Relaxed structures: Ti2CN

In Ti2CN, one Ti atom in 24 (site 1 of 6) was replaced by Mo or Sn. All runs used one cell of 48 atoms, in which the atoms and the lattice relaxed.

Ti2CN (P3m1), relaxed in r2SCAN:
{"group": "P3m1", "cell": {"a": 3.026, "c": 14.832}, "sites": [["C", "1a", 0, 0, 0.7482], ["C", "1c", "2/3", "1/3", 0.4159], ["C", "1c", "2/3", "1/3", 0.9194], ["N", "1a", 0, 0, 0.2477], ["N", "1b", "1/3", "2/3", 0.0865], ["N", "1b", "1/3", "2/3", 0.5824], ["Ti", "1a", 0, 0, 0.4975], ["Ti", "1a", 0, 0, 0.9997], ["Ti", "1b", "1/3", "2/3", 0.3332], ["Ti", "1b", "1/3", "2/3", 0.8341], ["Ti", "1c", "2/3", "1/3", 0.1678], ["Ti", "1c", "2/3", "1/3", 0.6676]]}

Ti2CN (P3m1), relaxed in PBEsol:
{"group": "P3m1", "cell": {"a": 3.004, "c": 14.723}, "sites": [["C", "1b", "1/3", "2/3", 0.0809], ["C", "1b", "1/3", "2/3", 0.584], ["C", "1c", "2/3", "1/3", 0.2516], ["N", "1a", 0, 0, 0.4176], ["N", "1a", 0, 0, 0.9139], ["N", "1c", "2/3", "1/3", 0.752], ["Ti", "1a", 0, 0, 0.1659], ["Ti", "1a", 0, 0, 0.6672], ["Ti", "1b", "1/3", "2/3", 0.3328], ["Ti", "1b", "1/3", "2/3", 0.8323], ["Ti", "1c", "2/3", "1/3", 0.5021], ["Ti", "1c", "2/3", "1/3", 0.9997]]}

Ti2CN (P3m1), relaxed in HSEsol:
{"group": "P3m1", "cell": {"a": 2.991, "c": 14.647}, "sites": [["C", "1a", 0, 0, 0.2518], ["C", "1c", "2/3", "1/3", 0.0806], ["C", "1c", "2/3", "1/3", 0.584], ["N", "1a", 0, 0, 0.7523], ["N", "1b", "1/3", "2/3", 0.4177], ["N", "1b", "1/3", "2/3", 0.9135], ["Ti", "1a", 0, 0, 0.5026], ["Ti", "1a", 0, 0, 0], ["Ti", "1b", "1/3", "2/3", 0.1658], ["Ti", "1b", "1/3", "2/3", 0.6672], ["Ti", "1c", "2/3", "1/3", 0.3324], ["Ti", "1c", "2/3", "1/3", 0.832]]}

Ti2CN (P3m1), relaxed in HSE06:
{"group": "P3m1", "cell": {"a": 3.009, "c": 14.74}, "sites": [["C", "1a", 0, 0, 0.2519], ["C", "1c", "2/3", "1/3", 0.0806], ["C", "1c", "2/3", "1/3", 0.584], ["N", "1a", 0, 0, 0.7524], ["N", "1b", "1/3", "2/3", 0.4176], ["N", "1b", "1/3", "2/3", 0.9135], ["Ti", "1a", 0, 0, 0.0003], ["Ti", "1a", 0, 0, 0.5028], ["Ti", "1b", "1/3", "2/3", 0.1658], ["Ti", "1b", "1/3", "2/3", 0.667], ["Ti", "1c", "2/3", "1/3", 0.3322], ["Ti", "1c", "2/3", "1/3", 0.832]]}

Mo substituting for Ti (site 1 of 6) in Ti2CN (P3m1), 1 in 24, relaxed in r2SCAN:
{"group": "P3m1", "cell": {"a": 6.055, "c": 14.843}, "sites": [["C", "1a", 0, 0, 0.2517], ["C", "1b", "1/3", "2/3", 0.0803], ["C", "1b", "1/3", "2/3", 0.5841], ["C", "3d", 0.0004, 0.5002, 0.252], ["C", "3d", 0.333, 0.1665, 0.0814], ["C", "3d", 0.3332, 0.1666, 0.5841], ["Mo", "1a", 0, 0, 0.005], ["N", "1a", 0, 0, 0.7525], ["N", "1c", "2/3", "1/3", 0.4174], ["N", "1c", "2/3", "1/3", 0.9139], ["N", "3d", 0.1666, 0.3333, 0.4175], ["N", "3d", 0.1695, 0.3389, 0.9127], ["N", "3d", 0.5001, 0.0002, 0.7521], ["Ti", "1a", 0, 0, 0.5026], ["Ti", "1b", "1/3", "2/3", 0.3326], ["Ti", "1b", "1/3", "2/3", 0.8311], ["Ti", "1c", "2/3", "1/3", 0.1643], ["Ti", "1c", "2/3", "1/3", 0.6666], ["Ti", "3d", 0.0026, 0.5013, 0.9987], ["Ti", "3d", 0.1664, 0.3328, 0.6664], ["Ti", "3d", 0.1669, 0.3339, 0.1666], ["Ti", "3d", 0.3325, 0.1663, 0.8329], ["Ti", "3d", 0.3338, 0.1669, 0.3327], ["Ti", "3d", 0.5, 0.0001, 0.5021]]}

Mo substituting for Ti (site 1 of 6) in Ti2CN (P3m1), 1 in 24, relaxed in PBEsol:
{"group": "P3m1", "cell": {"a": 6.011, "c": 14.736}, "sites": [["C", "1a", 0, 0, 0.2514], ["C", "1b", "1/3", "2/3", 0.0807], ["C", "1b", "1/3", "2/3", 0.5841], ["C", "3d", 0.0003, 0.5001, 0.2517], ["C", "3d", 0.333, 0.1665, 0.0816], ["C", "3d", 0.3332, 0.1666, 0.5841], ["Mo", "1a", 0, 0, 0.0037], ["N", "1a", 0, 0, 0.7521], ["N", "1c", "2/3", "1/3", 0.4174], ["N", "1c", "2/3", "1/3", 0.9143], ["N", "3d", 0.1666, 0.3333, 0.4175], ["N", "3d", 0.1692, 0.3385, 0.9132], ["N", "3d", 0.5001, 0.0002, 0.7517], ["Ti", "1a", 0, 0, 0.5021], ["Ti", "1b", "1/3", "2/3", 0.3331], ["Ti", "1b", "1/3", "2/3", 0.8313], ["Ti", "1c", "2/3", "1/3", 0.1646], ["Ti", "1c", "2/3", "1/3", 0.6669], ["Ti", "3d", 0.0023, 0.5011, 0.9983], ["Ti", "3d", 0.1664, 0.3328, 0.6669], ["Ti", "3d", 0.167, 0.3339, 0.1666], ["Ti", "3d", 0.3328, 0.1664, 0.8329], ["Ti", "3d", 0.3338, 0.1669, 0.3331], ["Ti", "3d", 0.5001, 0.0001, 0.5018]]}

Mo substituting for Ti (site 1 of 6) in Ti2CN (P3m1), 1 in 24, relaxed in HSEsol:
{"group": "P3m1", "cell": {"a": 5.989, "c": 14.63}, "sites": [["C", "1a", 0, 0, 0.251], ["C", "1b", "1/3", "2/3", 0.0806], ["C", "1b", "1/3", "2/3", 0.5844], ["C", "3d", 0.0004, 0.5002, 0.252], ["C", "3d", 0.3334, 0.1667, 0.5843], ["C", "3d", 0.3352, 0.1676, 0.0813], ["Mo", "1a", 0, 0, 0.9972], ["N", "1a", 0, 0, 0.7529], ["N", "1c", "2/3", "1/3", 0.4175], ["N", "1c", "2/3", "1/3", 0.9143], ["N", "3d", 0.0003, 0.5001, 0.7523], ["N", "3d", 0.1666, 0.3332, 0.4174], ["N", "3d", 0.1723, 0.3445, 0.9121], ["Ti", "1a", 0, 0, 0.5026], ["Ti", "1b", "1/3", "2/3", 0.3326], ["Ti", "1b", "1/3", "2/3", 0.8325], ["Ti", "1c", "2/3", "1/3", 0.1644], ["Ti", "1c", "2/3", "1/3", 0.668], ["Ti", "3d", 0.001, 0.5005, 0.9996], ["Ti", "3d", 0.166, 0.332, 0.6668], ["Ti", "3d", 0.1661, 0.3322, 0.1653], ["Ti", "3d", 0.3283, 0.1642, 0.8345], ["Ti", "3d", 0.3334, 0.1667, 0.3326], ["Ti", "3d", 0.5002, 0.0004, 0.5026]]}

Mo substituting for Ti (site 1 of 6) in Ti2CN (P3m1), 1 in 24, relaxed in HSE06:
{"group": "P3m1", "cell": {"a": 6.026, "c": 14.721}, "sites": [["C", "1a", 0, 0, 0.251], ["C", "1b", "1/3", "2/3", 0.0806], ["C", "1b", "1/3", "2/3", 0.5844], ["C", "3d", 0.0004, 0.5002, 0.252], ["C", "3d", 0.3334, 0.1667, 0.5844], ["C", "3d", 0.3355, 0.1677, 0.0813], ["Mo", "1a", 0, 0, 0.9968], ["N", "1a", 0, 0, 0.7531], ["N", "1c", "2/3", "1/3", 0.4175], ["N", "1c", "2/3", "1/3", 0.9143], ["N", "3d", 0.0003, 0.5002, 0.7523], ["N", "3d", 0.1666, 0.3332, 0.4174], ["N", "3d", 0.1726, 0.3452, 0.9119], ["Ti", "1a", 0, 0, 0.5027], ["Ti", "1b", "1/3", "2/3", 0.3322], ["Ti", "1b", "1/3", "2/3", 0.8326], ["Ti", "1c", "2/3", "1/3", 0.1644], ["Ti", "1c", "2/3", "1/3", 0.6678], ["Ti", "3d", 0.0009, 0.5004, 0.0001], ["Ti", "3d", 0.166, 0.332, 0.1651], ["Ti", "3d", 0.166, 0.3321, 0.6665], ["Ti", "3d", 0.3278, 0.1639, 0.8349], ["Ti", "3d", 0.3334, 0.1667, 0.3323], ["Ti", "3d", 0.5002, 0.0004, 0.5027]]}

Sn substituting for Ti (site 1 of 6) in Ti2CN (P3m1), 1 in 24, relaxed in r2SCAN:
{"group": "P3m1", "cell": {"a": 6.077, "c": 14.908}, "sites": [["C", "1a", 0, 0, 0.2526], ["C", "1b", "1/3", "2/3", 0.0812], ["C", "1b", "1/3", "2/3", 0.5832], ["C", "3d", 0.0006, 0.5003, 0.2532], ["C", "3d", 0.3333, 0.1666, 0.5833], ["C", "3d", 0.3446, 0.1723, 0.0826], ["N", "1a", 0, 0, 0.7503], ["N", "1c", "2/3", "1/3", 0.4184], ["N", "1c", "2/3", "1/3", 0.9128], ["N", "3d", 0.0003, 0.5002, 0.7505], ["N", "3d", 0.1665, 0.333, 0.4183], ["N", "3d", 0.1675, 0.3351, 0.9102], ["Sn", "1a", 0, 0, 0.0032], ["Ti", "1a", 0, 0, 0.502], ["Ti", "1b", "1/3", "2/3", 0.3342], ["Ti", "1b", "1/3", "2/3", 0.8291], ["Ti", "1c", "2/3", "1/3", 0.1703], ["Ti", "1c", "2/3", "1/3", 0.6658], ["Ti", "3d", 0.1667, 0.3334, 0.6658], ["Ti", "3d", 0.1684, 0.3369, 0.169], ["Ti", "3d", 0.3325, 0.1663, 0.3336], ["Ti", "3d", 0.3373, 0.1686, 0.8284], ["Ti", "3d", 0.5, 0, 0.5023], ["Ti", "3d", 0.5017, 0.0035, 0.0017]]}

Sn substituting for Ti (site 1 of 6) in Ti2CN (P3m1), 1 in 24, relaxed in PBEsol:
{"group": "P3m1", "cell": {"a": 6.035, "c": 14.803}, "sites": [["C", "1a", 0, 0, 0.2524], ["C", "1b", "1/3", "2/3", 0.0815], ["C", "1b", "1/3", "2/3", 0.5831], ["C", "3d", 0.0007, 0.5004, 0.2532], ["C", "3d", 0.3333, 0.1666, 0.5832], ["C", "3d", 0.3458, 0.1729, 0.0834], ["N", "1a", 0, 0, 0.7499], ["N", "1c", "2/3", "1/3", 0.4184], ["N", "1c", "2/3", "1/3", 0.9132], ["N", "3d", 0.0003, 0.5001, 0.7499], ["N", "3d", 0.1665, 0.3329, 0.4183], ["N", "3d", 0.1681, 0.3362, 0.9101], ["Sn", "1a", 0, 0, 0.0039], ["Ti", "1a", 0, 0, 0.5016], ["Ti", "1b", "1/3", "2/3", 0.3347], ["Ti", "1b", "1/3", "2/3", 0.8288], ["Ti", "1c", "2/3", "1/3", 0.1705], ["Ti", "1c", "2/3", "1/3", 0.6662], ["Ti", "3d", 0, 0.5, 0.5019], ["Ti", "3d", 0.1667, 0.3334, 0.6661], ["Ti", "3d", 0.1684, 0.3369, 0.169], ["Ti", "3d", 0.3325, 0.1663, 0.3342], ["Ti", "3d", 0.3372, 0.1686, 0.8284], ["Ti", "3d", 0.5016, 0.0032, 0.0009]]}

Sn substituting for Ti (site 1 of 6) in Ti2CN (P3m1), 1 in 24, relaxed in HSEsol:
{"group": "P3m1", "cell": {"a": 6.006, "c": 14.723}, "sites": [["C", "1a", 0, 0, 0.2526], ["C", "1b", "1/3", "2/3", 0.0812], ["C", "1b", "1/3", "2/3", 0.5831], ["C", "3d", 0.0006, 0.5003, 0.2533], ["C", "3d", 0.3332, 0.1666, 0.5832], ["C", "3d", 0.3452, 0.1726, 0.0828], ["N", "1a", 0, 0, 0.7502], ["N", "1c", "2/3", "1/3", 0.4185], ["N", "1c", "2/3", "1/3", 0.913], ["N", "3d", 0.0002, 0.5001, 0.7503], ["N", "3d", 0.1665, 0.3329, 0.4183], ["N", "3d", 0.1679, 0.3358, 0.9101], ["Sn", "1a", 0, 0, 0.0035], ["Ti", "1a", 0, 0, 0.5021], ["Ti", "1b", "1/3", "2/3", 0.3344], ["Ti", "1b", "1/3", "2/3", 0.8284], ["Ti", "1c", "2/3", "1/3", 0.1705], ["Ti", "1c", "2/3", "1/3", 0.6662], ["Ti", "3d", 0.1667, 0.3333, 0.6662], ["Ti", "3d", 0.1684, 0.3368, 0.1688], ["Ti", "3d", 0.3324, 0.1662, 0.3337], ["Ti", "3d", 0.3372, 0.1686, 0.8282], ["Ti", "3d", 0.5, 0, 0.5025], ["Ti", "3d", 0.5017, 0.0034, 0.0014]]}

Sn substituting for Ti (site 1 of 6) in Ti2CN (P3m1), 1 in 24, relaxed in HSE06:
{"group": "P3m1", "cell": {"a": 6.043, "c": 14.817}, "sites": [["C", "1a", 0, 0, 0.2526], ["C", "1b", "1/3", "2/3", 0.0812], ["C", "1b", "1/3", "2/3", 0.5831], ["C", "3d", 0.0006, 0.5003, 0.2533], ["C", "3d", 0.3332, 0.1666, 0.5831], ["C", "3d", 0.345, 0.1725, 0.0827], ["N", "1a", 0, 0, 0.7503], ["N", "1c", "2/3", "1/3", 0.4185], ["N", "1c", "2/3", "1/3", 0.9129], ["N", "3d", 0.0003, 0.5001, 0.7505], ["N", "3d", 0.1665, 0.3329, 0.4183], ["N", "3d", 0.1678, 0.3356, 0.91], ["Sn", "1a", 0, 0, 0.0034], ["Ti", "1a", 0, 0, 0.5022], ["Ti", "1b", "1/3", "2/3", 0.3342], ["Ti", "1b", "1/3", "2/3", 0.8284], ["Ti", "1c", "2/3", "1/3", 0.1706], ["Ti", "1c", "2/3", "1/3", 0.666], ["Ti", "3d", 0.1667, 0.3333, 0.666], ["Ti", "3d", 0.1684, 0.3369, 0.1689], ["Ti", "3d", 0.3324, 0.1662, 0.3335], ["Ti", "3d", 0.3372, 0.1686, 0.8282], ["Ti", "3d", 0.5, 0.0001, 0.5027], ["Ti", "3d", 0.5018, 0.0035, 0.0018]]}
